Relaxed structures: Ca3Ni7B2

In Ca3Ni7B2, one Ni atom in 21 (12-fold site) was replaced by Fe, Co or Ag. All runs used one cell of 36 atoms, in which the atoms and the lattice relaxed.

Ca3Ni7B2 (C2/m), relaxed in r2SCAN:
{"group": "C2/m", "cell": {"a": 8.838, "b": 5.101, "c": 7.625, "beta": 112.76}, "sites": [["B", "4i", 0.1695, 0.5, 0.0087], ["Ca", "2a", 0, 0, 0], ["Ca", "4i", 0.1451, 0, 0.4352], ["Ni", "2d", 0, 0.5, 0.5], ["Ni", "4i", 0.0604, 0.5, 0.1938], ["Ni", "8j", 0.1832, 0.2564, 0.8062]]}

Ca3Ni7B2 (C2/m), relaxed in PBEsol:
{"group": "C2/m", "cell": {"a": 8.772, "b": 5.064, "c": 7.59, "beta": 112.69}, "sites": [["B", "4i", 0.169, 0.5, 0.0073], ["Ca", "2a", 0, 0, 0], ["Ca", "4i", 0.1447, 0, 0.4339], ["Ni", "2d", 0, 0.5, 0.5], ["Ni", "4i", 0.0615, 0.5, 0.1956], ["Ni", "8j", 0.1829, 0.2556, 0.8044]]}

Ca3Ni7B2 (C2/m), relaxed in HSE06:
{"group": "C2/m", "cell": {"a": 8.867, "b": 5.118, "c": 7.661, "beta": 112.74}, "sites": [["B", "4i", 0.1691, 0.5, 0.0074], ["Ca", "2a", 0, 0, 0], ["Ca", "4i", 0.1449, 0, 0.4348], ["Ni", "2d", 0, 0.5, 0.5], ["Ni", "4i", 0.0598, 0.5, 0.1898], ["Ni", "8j", 0.1849, 0.2553, 0.8101]]}

Fe substituting for Ni (12-fold site) in Ca3Ni7B2 (C2/m), 1 in 21, spin-polarized, relaxed in r2SCAN:
36
Lattice="-2.5437 1.4686 7.0408 7.6528 -4.4184 0.0105 7.6654 4.4401 0.0053" pbc="T T T"
Ca 10.212 0.015 0.024
B 5.094 -2.941 0.065
B 2.548 1.485 0.06
B 7.665 1.485 0.051
Ni 6.409 -2.185 1.37
Ni 8.896 -2.172 1.373
Ni 2.55 -0.032 1.365
Ni 7.628 -0.023 1.372
Ni 12.787 -0.003 1.377
Ni 3.862 2.211 1.366
Ni 11.448 2.248 1.373
Fe 6.327 2.257 1.422
Ni 8.953 2.271 1.372
Ca 0.041 0.026 3.079
Ca 5.104 -0.041 3.084
Ca 10.216 0.012 3.066
Ni 2.558 -1.474 3.526
Ni 7.661 -1.471 3.531
Ni 5.15 2.937 3.522
Ca 2.582 1.494 3.975
Ca 7.683 1.475 4.018
Ca 12.768 1.465 3.986
Ni 3.799 -0.756 5.681
Ni 6.421 -0.75 5.685
Ni 8.906 -0.75 5.685
Ni 0.008 1.514 5.676
Ni 5.121 1.514 5.68
Ni 10.222 1.528 5.685
Ni 3.874 3.674 5.689
Ni 6.369 3.674 5.68
Ni 8.979 3.68 5.685
Ca 5.121 -2.923 7.034
B 0.004 -0.002 6.981
B 5.11 0.004 6.986
B 10.212 0.014 6.986
Ca 2.545 1.452 7.029

Fe substituting for Ni (12-fold site) in Ca3Ni7B2 (C2/m), 1 in 21, spin-polarized, relaxed in PBEsol:
36
Lattice="-2.5243 1.4574 7.0025 7.5977 -4.3865 0.0119 7.6015 4.3932 0.006" pbc="T T T"
Ca 10.132 0.005 0.023
B 2.531 1.473 0.051
B 7.583 1.476 0.06
B 12.657 1.467 0.063
Ni 6.355 -2.175 1.377
Ni 8.832 -2.166 1.38
Ni 2.53 -0.028 1.371
Ni 7.574 -0.023 1.384
Ni 12.682 -0.018 1.389
Ni 3.829 2.194 1.377
Fe 6.273 2.233 1.407
Ni 8.877 2.234 1.384
Ni 11.362 2.216 1.38
Ca 0.031 0.016 3.046
Ca 10.14 0 3.044
Ca 5.068 -0.032 3.052
Ni 2.542 -1.463 3.508
Ni 7.605 -1.468 3.514
Ni 5.118 2.9 3.494
Ca 12.67 1.445 3.976
Ca 2.556 1.473 3.964
Ca 7.617 1.457 3.99
Ni 3.775 -0.752 5.641
Ni 6.369 -0.747 5.645
Ni 8.844 -0.743 5.639
Ni 0.008 1.496 5.635
Ni 5.084 1.492 5.638
Ni 10.135 1.494 5.639
Ni 3.843 3.636 5.636
Ni 6.32 3.633 5.638
Ni 8.902 3.64 5.645
Ca 5.077 -2.915 7.001
B 5.071 0.002 6.962
B 10.158 -0.01 6.968
Ca 2.532 1.449 6.995
B 7.604 4.39 6.962

Co substituting for Ni (12-fold site) in Ca3Ni7B2 (C2/m), 1 in 21, relaxed in r2SCAN:
36
Lattice="-2.5512 1.473 7.0251 7.6612 -4.4232 0.0036 7.6508 4.4053 0.0018" pbc="T T T"
Ca 10.21 -0.013 0.008
B 2.551 1.476 0.062
B 7.625 1.479 0.082
B 12.752 1.452 0.066
Co 6.326 2.229 1.347
Ni 6.412 -2.197 1.363
Ni 8.899 -2.196 1.365
Ni 12.763 -0.05 1.372
Ni 2.552 -0.037 1.361
Ni 7.65 -0.048 1.371
Ni 3.858 2.218 1.369
Ni 8.96 2.221 1.371
Ni 11.445 2.213 1.365
Ca 0.003 -0.002 3.051
Ca 5.107 -0.007 3.053
Ca 10.209 -0.013 3.058
Ni 2.559 -1.472 3.516
Ni 7.658 -1.486 3.518
Ni 5.117 2.927 3.507
Ca 2.557 1.47 3.969
Ca 7.654 1.463 3.967
Ca 12.76 1.45 3.972
Ni 3.867 3.649 5.65
Ni 1.312 -0.757 5.667
Ni 3.797 -0.762 5.668
Ni 6.415 -0.764 5.669
Ni 8.905 -0.758 5.665
Ni 0.002 1.51 5.666
Ni 5.112 1.503 5.667
Ni 10.203 1.49 5.665
Ni 6.348 3.643 5.667
B 5.106 -0.005 6.968
Ca 2.557 1.475 7.026
B 2.58 4.392 6.975
B 7.651 4.403 6.968
Ca 5.095 5.871 7.026

Co substituting for Ni (12-fold site) in Ca3Ni7B2 (C2/m), 1 in 21, relaxed in PBEsol:
36
Lattice="-2.5321 1.4619 6.9983 7.6025 -4.3893 0.0029 7.5937 4.374 0.0015" pbc="T T T"
Ca 10.132 -0.011 0.007
B 12.656 1.443 0.055
B 2.533 1.465 0.052
B 7.569 1.469 0.067
Ni 6.359 -2.182 1.369
Ni 8.836 -2.181 1.371
Ni 2.532 -0.032 1.368
Ni 7.593 -0.039 1.377
Ni 12.666 -0.044 1.379
Ni 3.826 2.2 1.376
Co 6.285 2.21 1.358
Ni 8.887 2.203 1.377
Ni 11.363 2.197 1.371
Ca 0.003 -0.002 3.031
Ca 5.069 -0.007 3.033
Ca 10.132 -0.011 3.037
Ni 2.539 -1.461 3.502
Ni 7.6 -1.473 3.504
Ni 5.079 2.906 3.492
Ca 12.664 1.443 3.965
Ca 2.537 1.459 3.962
Ca 7.597 1.453 3.961
Ni 3.772 -0.753 5.634
Ni 6.362 -0.754 5.635
Ni 1.297 -0.748 5.633
Ni 8.841 -0.749 5.63
Ni 0.001 1.494 5.632
Ni 5.072 1.489 5.632
Ni 10.125 1.476 5.63
Ni 3.832 3.626 5.614
Ni 6.303 3.621 5.632
B 5.067 -0.003 6.951
Ca 2.537 1.465 6.999
B 2.561 4.36 6.958
B 7.593 4.372 6.951
Ca 5.056 5.828 6.999

Co substituting for Ni (12-fold site) in Ca3Ni7B2 (C2/m), 1 in 21, relaxed in HSE06:
36
Lattice="-2.5591 1.4775 7.0632 7.6853 -4.4371 0.0039 7.6701 4.4108 0.002" pbc="T T T"
Ca 10.241 -0.02 0.008
B 12.786 1.447 0.057
B 2.558 1.48 0.053
B 7.633 1.486 0.08
Ni 6.426 -2.21 1.344
Ni 8.931 -2.209 1.347
Ni 2.56 -0.031 1.342
Ni 3.861 2.216 1.347
Co 6.346 2.229 1.318
Ni 11.482 2.209 1.347
Ni 12.8 -0.05 1.351
Ni 7.673 -0.045 1.351
Ni 8.979 2.217 1.351
Ca 5.123 -0.003 3.062
Ca 10.238 -0.018 3.071
Ca 7.668 4.404 3.062
Ni 2.568 -1.475 3.537
Ni 7.68 -1.495 3.539
Ni 5.127 2.932 3.531
Ca 12.795 1.449 3.998
Ca 2.561 1.471 3.994
Ca 7.676 1.461 3.991
Ni 1.31 -0.753 5.726
Ni 3.815 -0.762 5.726
Ni 6.425 -0.766 5.728
Ni 8.936 -0.762 5.723
Ni 0 1.506 5.724
Ni 5.131 1.494 5.726
Ni 10.231 1.481 5.723
Ni 6.375 3.648 5.726
Ni 3.874 3.656 5.703
B 5.12 -0.008 7.018
B 2.597 4.393 7.022
B 7.67 4.408 7.018
Ca 2.568 1.482 7.063
Ca 5.104 5.875 7.063

Ag substituting for Ni (12-fold site) in Ca3Ni7B2 (C2/m), 1 in 21, relaxed in r2SCAN:
36
Lattice="-2.5782 1.4885 7.0867 7.7137 -4.4535 -0.0101 7.7003 4.4304 -0.005" pbc="T T T"
B 5.142 -2.943 0.041
Ca 10.274 -0.014 -0.01
B 2.544 1.464 0.046
Ni 7.744 -0.085 1.341
Ni 12.8 -0.02 1.327
Ni 9.071 2.212 1.341
Ni 3.829 2.255 1.337
Ni 3.835 -2.195 1.358
Ni 6.459 -2.211 1.355
Ni 8.957 -2.232 1.353
Ni 2.568 -0.043 1.36
Ag 6.417 2.213 1.544
Ca 5.111 -0.062 3.113
Ca 10.265 -0.009 3.072
Ca 0.034 0.05 3.118
Ni 7.706 -1.489 3.522
Ni 10.267 2.947 3.522
Ni 5.073 2.988 3.616
Ca 12.836 1.439 3.988
Ca 2.582 1.494 3.998
Ca 7.735 1.452 4.061
Ni 3.814 -0.756 5.702
Ni 6.443 -0.776 5.695
Ni 8.929 -0.789 5.69
Ni 1.318 -0.746 5.7
Ni -0.014 1.521 5.707
Ni 5.123 1.495 5.703
Ni 10.273 1.538 5.69
Ni 6.391 3.692 5.703
Ni 3.864 3.687 5.751
B 10.165 0.048 6.945
B 0.015 0.014 7.011
B 5.134 -0.028 7.006
Ca 5.144 -2.944 7.069
Ca 2.546 1.463 7.074
B 5.238 2.893 7.075

Ag substituting for Ni (12-fold site) in Ca3Ni7B2 (C2/m), 1 in 21, relaxed in PBEsol:
36
Lattice="-2.5584 1.4771 7.0521 7.6554 -4.4199 -0.0095 7.6438 4.3997 -0.0048" pbc="T T T"
B 5.103 -2.922 0.032
Ca 10.198 -0.012 -0.01
B 2.527 1.455 0.037
Ni 7.687 -0.081 1.349
Ni 12.706 -0.013 1.338
Ni 3.797 2.236 1.348
Ni 9.002 2.196 1.349
Ni 3.81 -2.181 1.365
Ni 6.407 -2.197 1.362
Ni 8.894 -2.216 1.36
Ni 2.55 -0.037 1.366
Ag 6.37 2.197 1.529
Ca 5.074 -0.057 3.087
Ca 0.03 0.047 3.092
Ca 10.188 -0.007 3.052
Ni 2.548 -1.471 3.511
Ni 7.648 -1.478 3.506
Ni 5.034 2.969 3.593
Ca 7.675 1.444 4.046
Ca 12.74 1.433 3.977
Ca 2.561 1.483 3.987
Ni 6.392 -0.767 5.653
Ni 8.869 -0.778 5.652
Ni 1.305 -0.739 5.658
Ni 3.79 -0.749 5.661
Ni -0.012 1.506 5.666
Ni 5.087 1.481 5.662
Ni 10.196 1.521 5.652
Ni 3.833 3.662 5.717
Ni 6.349 3.667 5.662
B 10.091 0.049 6.93
Ca 5.108 -2.92 7.034
B 0.015 0.013 6.986
B 5.096 -0.026 6.981
Ca 2.528 1.45 7.039
B 5.197 2.875 7.04

Ag substituting for Ni (12-fold site) in Ca3Ni7B2 (C2/m), 1 in 21, relaxed in HSE06:
36
Lattice="-2.5873 1.4938 7.1311 7.7385 -4.4678 -0.0112 7.7251 4.4447 -0.0056" pbc="T T T"
B 5.156 -2.953 0.029
Ca 10.306 -0.014 -0.005
B 2.551 1.472 0.035
Ni 3.853 -2.205 1.336
Ni 6.472 -2.222 1.331
Ni 8.991 -2.242 1.33
Ni 7.766 -0.077 1.316
Ni 2.576 -0.034 1.336
Ni 12.845 -0.015 1.302
Ni 9.09 2.218 1.316
Ni 3.838 2.256 1.313
Ag 6.437 2.22 1.548
Ca 5.13 -0.079 3.131
Ca 10.292 -0.006 3.083
Ca 0.049 0.057 3.137
Ni 7.732 -1.494 3.543
Ni 10.301 2.956 3.543
Ni 5.096 2.994 3.64
Ca 12.879 1.429 4.016
Ca 2.605 1.504 4.027
Ca 7.756 1.459 4.096
Ni 8.963 -0.784 5.749
Ni 10.301 1.535 5.749
Ni 3.83 -0.757 5.766
Ni 6.455 -0.774 5.757
Ni 1.314 -0.744 5.763
Ni -0.013 1.521 5.771
Ni 5.139 1.493 5.765
Ni 3.866 3.705 5.823
Ni 6.418 3.708 5.765
B 10.191 0.053 6.996
Ca 5.16 -2.949 7.111
B 0.014 0.015 7.063
B 5.149 -0.027 7.057
Ca 2.55 1.466 7.117
B 5.256 2.902 7.104
